Relaxed structures: GeSSe

The amount of As in a sheet of GeSSe was varied, by putting it in place of one Se atom in cells of 54, 36 and 24 atoms. In each cell the atoms and the in-plane lattice relaxed.

A sheet of GeSSe, relaxed in r2SCAN:
3
Lattice="3.6349 0 0 0 3.5266 0 0 0 16.0013" pbc="T T F"
S 0.001 1.752 6.543
Ge 0.001 3.515 7.942
Se 1.818 3.515 9.458

A sheet of GeSSe, relaxed in PBEsol:
3
Lattice="3.6147 0 0 0 3.5044 0 0 0 16.0013" pbc="T T F"
S 0.001 1.741 6.53
Ge 0.001 3.493 7.943
Se 1.808 3.493 9.471

A sheet of GeSSe, relaxed in r2SCAN+D3(BJ):
3
Lattice="3.6202 0 0 0 3.5142 0 0 0 16.0013" pbc="T T F"
S 0.001 1.746 6.541
Ge 0.001 3.503 7.942
Se 1.811 3.503 9.46

A sheet of GeSSe, relaxed in HSE06:
3
Lattice="3.6384 0 0 0 3.5253 0 0 0 16.0013" pbc="T T F"
S 0.001 1.751 6.547
Ge 0.001 3.514 7.942
Se 1.82 3.514 9.454

As substituting for Se in a sheet of GeSSe, 5.56% As, relaxed in r2SCAN:
54
Lattice="11.0499 10.4639 0 -11.0499 10.4639 0 0 0 16.0013" pbc="T T F"
S -0.147 1.718 6.291
S -0.147 5.236 6.291
S 3.831 5.236 6.291
S -7.219 12.182 6.291
S -3.808 5.229 6.548
S -3.557 12.189 6.548
S 7.242 12.189 6.548
S -3.557 15.692 6.548
S -7.4 8.695 6.573
S -3.683 8.709 6.552
S 0.034 8.722 6.573
S 3.65 8.722 6.573
S 7.367 8.709 6.552
S 0.034 19.159 6.573
S 0.071 12.194 6.749
S 3.614 12.194 6.749
S 0.071 15.687 6.749
S 3.614 15.687 6.749
Ge -0.078 3.477 7.677
Ge -7.287 13.941 7.677
Ge -0.087 0.082 7.817
Ge -0.087 6.871 7.817
Ge 3.771 6.871 7.817
Ge -7.279 10.546 7.817
Ge -3.616 13.941 7.948
Ge 7.3 13.941 7.948
Ge -3.724 6.966 7.966
Ge -3.641 10.451 7.966
Ge 7.326 10.451 7.966
Ge -3.641 17.43 7.966
Ge -7.373 7.023 8.091
Ge 0.008 10.394 8.091
Ge 3.677 10.394 8.091
Ge 0.008 17.487 8.091
Ge 0.021 13.941 8.166
Ge 3.664 13.941 8.166
As 1.842 3.477 9.245
Se 1.842 6.324 9.249
Se -9.208 11.093 9.249
Se -1.805 3.477 9.299
Se -5.561 13.941 9.299
Se -1.834 6.927 9.404
Se 5.518 6.927 9.404
Se -5.532 10.491 9.404
Se 9.216 10.491 9.404
Se -5.501 7.008 9.539
Se -1.865 10.41 9.539
Se 5.549 10.41 9.539
Se -1.865 17.471 9.539
Se 1.842 10.15 9.594
Se -1.886 13.941 9.576
Se 5.571 13.941 9.576
Se 1.842 17.731 9.594
Se 1.842 13.941 9.7

As substituting for Se in a sheet of GeSSe, 5.56% As, relaxed in PBEsol:
54
Lattice="10.9922 10.3898 0 -10.9922 10.3898 0 0 0 16.0013" pbc="T T F"
S -0.164 1.698 6.248
S -0.164 5.206 6.248
S 3.829 5.206 6.248
S -7.163 12.088 6.248
S -3.797 5.191 6.542
S -3.663 8.647 6.541
S 7.329 8.647 6.541
S -3.53 12.103 6.542
S 7.195 12.103 6.542
S -3.53 15.581 6.542
S -7.364 8.627 6.562
S 0.037 8.667 6.562
S 3.629 8.667 6.562
S 0.037 19.016 6.562
S 0.076 12.109 6.759
S 3.59 12.109 6.759
S 0.076 15.575 6.759
S 3.59 15.575 6.759
Ge -0.081 3.452 7.639
Ge -7.246 13.842 7.639
Ge -0.089 0.09 7.802
Ge -0.089 6.814 7.802
Ge 3.754 6.814 7.802
Ge -7.238 10.48 7.802
Ge -3.704 6.918 7.971
Ge -3.623 10.376 7.971
Ge 7.288 10.376 7.971
Ge -3.597 13.842 7.958
Ge 7.262 13.842 7.958
Ge -3.623 17.308 7.971
Ge -7.333 6.979 8.107
Ge 0.006 10.315 8.107
Ge 3.659 10.315 8.107
Ge 0.006 17.369 8.107
Ge 0.019 13.842 8.192
Ge 3.646 13.842 8.192
As 1.833 3.452 9.21
Se 1.833 6.249 9.238
Se -9.16 11.045 9.238
Se -1.771 3.452 9.296
Se -5.556 13.842 9.296
Se -1.815 6.876 9.413
Se 5.48 6.876 9.413
Se -5.512 10.418 9.413
Se 9.177 10.418 9.413
Se -5.464 6.962 9.562
Se 1.833 10.048 9.617
Se -1.863 10.332 9.562
Se 5.528 10.332 9.562
Se -1.886 13.842 9.606
Se 5.552 13.842 9.606
Se -1.863 17.352 9.562
Se 1.833 17.636 9.617
Se 1.833 13.842 9.737

As substituting for Se in a sheet of GeSSe, 5.56% As, relaxed in r2SCAN+D3(BJ):
54
Lattice="11.0004 10.4265 0 -11.0004 10.4265 0 0 0 16.0013" pbc="T T F"
S -0.138 1.713 6.296
S -0.138 5.216 6.296
S 3.807 5.216 6.296
S -7.194 12.139 6.296
S -3.786 5.21 6.547
S -3.666 8.678 6.548
S 7.334 8.678 6.548
S -3.546 12.145 6.547
S 7.214 12.145 6.547
S -3.546 15.636 6.547
S -7.366 8.663 6.567
S 0.033 8.692 6.567
S 3.635 8.692 6.567
S 0.033 19.09 6.567
S 0.069 12.151 6.743
S 3.599 12.151 6.743
S 0.069 15.631 6.743
S 3.599 15.631 6.743
Ge -0.072 3.464 7.687
Ge -7.26 13.891 7.687
Ge -0.082 0.078 7.818
Ge -0.082 6.85 7.818
Ge 3.75 6.85 7.818
Ge -7.25 10.505 7.818
Ge -3.602 13.891 7.949
Ge 7.27 13.891 7.949
Ge -3.705 6.943 7.966
Ge -3.628 10.412 7.966
Ge 7.296 10.412 7.966
Ge -3.628 17.369 7.966
Ge -7.339 6.998 8.087
Ge 0.007 10.357 8.087
Ge 3.661 10.357 8.087
Ge 0.007 17.424 8.087
Ge 0.019 13.891 8.162
Ge 3.649 13.891 8.162
Se -1.795 3.464 9.307
As 1.834 3.464 9.258
Se 1.834 6.319 9.259
Se -9.166 11.036 9.259
Se -5.537 13.891 9.307
Se -1.821 6.906 9.407
Se 5.489 6.906 9.407
Se -5.512 10.449 9.407
Se 9.18 10.449 9.407
Se -5.475 6.983 9.538
Se -1.858 10.372 9.538
Se 5.526 10.372 9.538
Se -1.858 17.409 9.538
Se 1.834 10.104 9.59
Se -1.879 13.891 9.577
Se 5.547 13.891 9.577
Se 1.834 17.677 9.59
Se 1.834 13.891 9.697

As substituting for Se in a sheet of GeSSe, 5.56% As, relaxed in HSE06:
54
Lattice="11.0733 10.4474 0 -11.0733 10.4474 0 0 0 16.0013" pbc="T T F"
S -0.162 1.713 6.274
S -0.162 5.23 6.274
S 3.854 5.23 6.274
S -7.219 12.16 6.274
S -3.825 5.221 6.555
S -7.424 8.687 6.59
S -3.69 8.695 6.558
S 0.043 8.703 6.59
S 3.649 8.703 6.59
S 7.383 8.695 6.558
S -3.556 12.168 6.555
S 7.249 12.168 6.555
S -3.556 15.669 6.555
S 0.043 19.134 6.59
S 0.074 12.172 6.762
S 3.618 12.172 6.762
S 0.074 15.665 6.762
S 3.618 15.665 6.762
Ge -0.097 3.471 7.651
Ge -7.284 13.919 7.651
Ge -0.093 0.097 7.815
Ge -0.093 6.846 7.815
Ge 3.786 6.846 7.815
Ge -7.288 10.544 7.815
Ge -3.735 6.956 7.97
Ge -3.646 10.434 7.97
Ge 7.338 10.434 7.97
Ge -3.615 13.919 7.952
Ge 7.308 13.919 7.952
Ge -3.646 17.403 7.97
Ge -7.391 7.015 8.103
Ge 0.01 10.375 8.103
Ge 3.682 10.375 8.103
Ge 0.01 17.462 8.103
Ge 0.024 13.919 8.174
Ge 3.668 13.919 8.174
As 1.846 3.471 9.199
Se 1.846 6.282 9.223
Se -9.227 11.108 9.223
Se -1.807 3.471 9.284
Se -5.573 13.919 9.284
Se -1.839 6.91 9.401
Se 5.531 6.91 9.401
Se -5.542 10.48 9.401
Se 9.234 10.48 9.401
Se -5.511 7.003 9.541
Se -1.87 10.387 9.541
Se 5.562 10.387 9.541
Se -1.87 17.45 9.541
Se 1.846 10.133 9.601
Se -1.887 13.919 9.577
Se 5.579 13.919 9.577
Se 1.846 17.704 9.601
Se 1.846 13.919 9.703

As substituting for Se in a sheet of GeSSe, 8.33% As, relaxed in r2SCAN:
36
Lattice="10.9372 6.9977 0 -10.9372 6.9977 0 0 0 16.0013" pbc="T T F"
S -0.036 1.753 6.519
S -3.671 5.238 6.534
S -0.036 5.222 6.519
S 3.683 5.222 6.519
S 7.318 5.238 6.534
S -3.619 8.735 6.534
S 7.266 8.735 6.534
S -7.254 8.75 6.519
S -7.317 5.234 6.553
S 0.027 8.739 6.553
S 3.62 8.739 6.553
S 0.027 12.231 6.553
Ge -0.02 0.018 7.914
Ge -3.654 3.488 7.943
Ge -7.27 7.016 7.914
Ge -3.645 6.986 7.938
Ge -0.02 6.957 7.914
Ge 3.667 6.957 7.914
Ge 7.292 6.986 7.938
Ge -3.636 10.485 7.943
Ge 0.037 3.488 7.982
Ge 3.61 3.488 7.982
Ge -0.002 10.485 7.963
Ge 3.649 10.485 7.963
Se -1.848 3.488 9.447
Se 1.823 6.846 9.44
Se -9.114 7.127 9.44
Se -5.442 10.485 9.447
Se -5.471 6.988 9.452
Se -1.819 6.984 9.452
Se 5.466 6.984 9.452
Se 9.118 6.988 9.452
Se -1.816 10.485 9.467
Se 1.823 10.485 9.486
Se 5.462 10.485 9.467
As 1.823 3.488 9.589

As substituting for Se in a sheet of GeSSe, 8.33% As, relaxed in PBEsol:
36
Lattice="11.0761 6.9093 0 -11.0761 6.9093 0 0 0 16.0013" pbc="T T F"
S -0.132 1.691 6.384
S -0.132 5.196 6.384
S 3.825 5.196 6.384
S -7.251 8.6 6.384
S -3.777 5.176 6.536
S 7.47 5.176 6.536
S -3.606 8.62 6.536
S 7.299 8.62 6.536
S -7.474 5.155 6.664
S 0.091 8.642 6.664
S 3.602 8.642 6.664
S 0.091 12.064 6.664
Ge -0.07 3.443 7.777
Ge 3.763 3.443 7.777
Ge -0.075 0.081 7.943
Ge -0.075 6.806 7.943
Ge 3.769 6.806 7.943
Ge -7.308 6.99 7.943
Ge -3.739 3.443 7.956
Ge -3.691 6.898 7.973
Ge 7.385 6.898 7.973
Ge -3.644 10.353 7.956
Ge 0.007 10.353 8.118
Ge 3.686 10.353 8.118
Se -1.831 3.443 9.367
As 1.847 3.443 9.368
Se 1.847 6.241 9.381
Se -9.229 7.556 9.381
Se -5.551 10.353 9.367
Se -5.515 6.919 9.485
Se -1.867 6.877 9.485
Se 5.561 6.877 9.485
Se 9.209 6.919 9.485
Se -5.509 3.443 9.556
Se -1.873 10.353 9.556
Se 1.847 10.353 9.649

As substituting for Se in a sheet of GeSSe, 8.33% As, relaxed in r2SCAN+D3(BJ):
36
Lattice="10.8889 6.9739 0 -10.8889 6.9739 0 0 0 16.0013" pbc="T T F"
S -0.034 1.747 6.519
S -7.283 5.216 6.549
S -3.654 5.22 6.532
S -0.034 5.204 6.519
S 3.665 5.204 6.519
S 7.284 5.22 6.532
S -7.224 8.721 6.519
S -3.604 8.705 6.532
S 0.025 8.709 6.549
S 3.606 8.709 6.549
S 7.235 8.705 6.532
S 0.025 12.19 6.549
Ge -0.019 0.017 7.913
Ge -3.636 3.476 7.942
Ge -0.019 6.934 7.913
Ge 3.65 6.934 7.913
Ge -7.239 6.991 7.913
Ge -3.629 6.963 7.937
Ge 7.26 6.963 7.937
Ge -3.622 10.45 7.942
Ge 0.041 3.476 7.985
Ge 3.59 3.476 7.985
Ge -0.003 10.45 7.961
Ge 3.634 10.45 7.961
Se -1.839 3.476 9.449
Se 1.815 6.833 9.442
Se -9.074 7.092 9.442
Se -5.419 10.45 9.449
Se -5.447 6.965 9.454
Se -1.811 6.96 9.454
Se 5.442 6.96 9.454
Se 9.078 6.965 9.454
Se -1.809 10.45 9.468
Se 1.815 10.45 9.486
Se 5.44 10.45 9.468
As 1.815 3.476 9.597

As substituting for Se in a sheet of GeSSe, 8.33% As, relaxed in HSE06:
36
Lattice="10.9475 6.9913 0 -10.9475 6.9913 0 0 0 16.0013" pbc="T T F"
S -0.042 1.75 6.516
S -3.679 5.233 6.538
S -0.042 5.219 6.516
S 3.692 5.219 6.516
S 7.329 5.233 6.538
S -7.255 8.741 6.516
S -3.618 8.727 6.538
S 7.269 8.727 6.538
S -7.329 5.228 6.563
S 0.032 8.732 6.563
S 3.619 8.732 6.563
S 0.032 12.219 6.563
Ge -0.022 0.021 7.915
Ge -3.66 3.484 7.942
Ge -0.022 6.948 7.915
Ge 3.673 6.948 7.915
Ge -7.275 7.012 7.915
Ge -3.649 6.98 7.939
Ge 7.299 6.98 7.939
Ge -3.637 10.476 7.942
Ge 0.028 3.484 7.971
Ge 3.622 3.484 7.971
Ge -0.001 10.476 7.973
Ge 3.651 10.476 7.973
Se -1.85 3.484 9.438
Se 1.825 6.813 9.432
Se -5.476 6.982 9.449
Se -1.821 6.978 9.449
Se 5.471 6.978 9.449
Se 9.127 6.982 9.449
Se -9.122 7.147 9.432
Se -5.447 10.476 9.438
Se -1.82 10.476 9.468
Se 1.825 10.476 9.491
Se 5.47 10.476 9.468
As 1.825 3.484 9.576

As substituting for Se in a sheet of GeSSe, 12.5% As, relaxed in r2SCAN:
24
Lattice="7.5239 6.895 0 -7.5239 6.895 0 0 0 16.0013" pbc="T T F"
S -0.142 1.701 6.429
S -0.142 5.172 6.429
S 3.905 5.172 6.429
S -3.619 8.596 6.429
S -3.865 5.161 6.651
S 0.104 8.607 6.651
S 3.659 8.607 6.651
S 0.104 12.056 6.651
Ge -0.072 3.436 7.832
Ge -3.689 10.331 7.832
Ge -0.062 0.073 7.959
Ge -0.062 6.8 7.959
Ge 3.825 6.8 7.959
Ge -3.699 6.968 7.959
Ge 0.024 10.331 8.083
Ge 3.74 10.331 8.083
Se -1.838 3.436 9.438
As 1.882 3.436 9.393
Se 1.882 6.266 9.379
Se -5.642 7.502 9.379
Se -1.922 10.331 9.438
Se -1.88 6.884 9.466
Se 5.644 6.884 9.466
Se 1.882 10.331 9.602

As substituting for Se in a sheet of GeSSe, 12.5% As, relaxed in PBEsol:
24
Lattice="7.4877 6.8479 0 -7.4877 6.8479 0 0 0 16.0013" pbc="T T F"
S -0.159 1.683 6.401
S -0.159 5.142 6.401
S 3.904 5.142 6.401
S -3.583 8.531 6.401
S -3.855 5.12 6.657
S 0.112 8.554 6.657
S 3.633 8.554 6.657
S 0.112 11.968 6.657
Ge -0.073 3.413 7.812
Ge -3.67 10.261 7.812
Ge -0.064 0.081 7.957
Ge -0.064 6.744 7.957
Ge 3.809 6.744 7.957
Ge -3.678 6.929 7.957
Ge 0.021 10.261 8.113
Ge 3.724 10.261 8.113
As 1.873 3.413 9.374
Se 1.873 6.192 9.381
Se -5.615 7.482 9.381
Se -1.801 3.413 9.451
Se -1.871 6.837 9.481
Se 5.616 6.837 9.481
Se -1.942 10.261 9.451
Se 1.873 10.261 9.639

As substituting for Se in a sheet of GeSSe, 12.5% As, relaxed in r2SCAN+D3(BJ):
24
Lattice="7.4742 6.8798 0 -7.4742 6.8798 0 0 0 16.0013" pbc="T T F"
S -0.13 1.699 6.441
S -0.13 5.159 6.441
S 3.869 5.159 6.441
S -3.606 8.579 6.441
S -3.832 5.153 6.633
S 0.097 8.584 6.633
S 3.642 8.584 6.633
S 0.097 12.033 6.633
Ge -0.062 3.429 7.846
Ge -3.674 10.309 7.846
Ge -0.057 0.064 7.963
Ge -0.057 6.793 7.963
Ge 3.795 6.793 7.963
Ge -3.679 6.944 7.963
Ge 0.022 10.309 8.056
Ge 3.716 10.309 8.056
Se -1.839 3.429 9.439
As 1.869 3.429 9.425
Se 1.869 6.26 9.388
Se -5.605 7.477 9.388
Se -1.897 10.309 9.439
Se -1.868 6.869 9.47
Se 5.606 6.869 9.47
Se 1.869 10.309 9.58

As substituting for Se in a sheet of GeSSe, 12.5% As, relaxed in HSE06:
24
Lattice="7.5402 6.8873 0 -7.5402 6.8873 0 0 0 16.0013" pbc="T T F"
S -0.159 1.698 6.427
S -0.159 5.167 6.427
S 3.931 5.167 6.427
S -3.61 8.585 6.427
S -3.881 5.16 6.665
S 0.112 8.592 6.665
S 3.659 8.592 6.665
S 0.112 12.048 6.665
Ge -0.086 3.433 7.822
Ge -3.683 10.32 7.822
Ge -0.066 0.082 7.968
Ge -0.066 6.783 7.968
Ge 3.838 6.783 7.968
Ge -3.703 6.97 7.968
Ge 0.03 10.32 8.084
Ge 3.742 10.32 8.084
Se -1.85 3.433 9.434
As 1.886 3.433 9.372
Se 1.886 6.23 9.356
Se -5.655 7.522 9.356
Se -1.919 10.32 9.434
Se -1.884 6.876 9.47
Se 5.656 6.876 9.47
Se 1.886 10.32 9.604
